AcCuSeO6 (P312)

AcCuSeO6 was derived from AcCuTeO6 (P312) by replacing Te by Se.

Method
HSE06: hybrid DFT (our DFT code), gave the structure
r2SCAN: meta-GGA DFT (our DFT code), relaxed for itself
AM05+U: plane-wave DFT (VASP; U = 5.2 eV on Cu d), at the HSE06 geometry

Computing times, on virtual CPUs of a shared Intel Xeon server
Method | k-points | One run
HSE06 (our DFT code) | 3×3×3 | 3.3 min on 2 CPUs
r2SCAN (our DFT code) | 6×6×5 | 3.8 min on 2 CPUs
AM05+U (VASP) | 6×6×5 | not given
r2SCAN+rVV10 (our DFT code) | 6×6×5 | 2.4 min on 1 CPU
mBEEF (VASP) | 6×6×5 | not given
r2SCANh (VASP) | 3×3×3 | not given
One run is the wall time to compute the 9-atom cell from scratch, at fixed geometry with those k-points, plus any analysis of its bands, orbitals and charges, which differs between methods. Semilocal runs correct the energies, forces and stresses of HSE06 (our DFT code) and r2SCANh (VASP) for a coarse k-mesh, and a single run's time leaves them out.

Spin-orbit coupling is left out of the properties listed below, though the crystal holds Ac. The HSE06 k-mesh is coarse, which can put its gap about 0.05 eV off. Bulk AcCuSeO6 was computed with parallel spins. At its relaxed geometry under PBEsol, the lower of two antiparallel starts ends within 15 meV per magnetic atom, so the true order is left open.

Structure
{"space_group": "P312 (No. 149)", "abc_angstrom": [5.01, 5.01, 5.324], "angles": [90, 90, 120], "sites": [["O", "6l", 0.3602, 0.2992, 0.1941], ["Cu", "1a", 0, 0, 0], ["Se", "1e", 0.6667, 0.3333, 0], ["Ac", "1d", 0.3333, 0.6667, 0.5]]}

Ac has 6 O at 2.51 Å; Cu has 6 O at 1.97 Å; Se has 6 O at 1.79 Å.

Properties
Band gap (eV): HSE06 gives 2.57, r2SCAN gives 1.04, AM05+U gives 0.76
Formation energy (eV/atom): HSE06 gives −1.427, r2SCAN gives −1.582
Spin moment per atom (μB): HSE06 gives 0.22, r2SCAN gives 0.22, AM05+U gives 0.22
Volume per atom (Å³): HSE06 gives 12.86, r2SCAN gives 13.00
Harmonic-mean electron mass (m_e): r2SCAN gives 1.472

In VASP, PBEsol converged to another spin state.

Stability
At 0 K, HSE06 finds no imaginary vibration at the zone centre, though the machine-learned potential SevenNet-l3i5+D3(BJ) finds it unstable, with imaginary vibration in a supercell of 72 atoms (down to 48i cm⁻¹).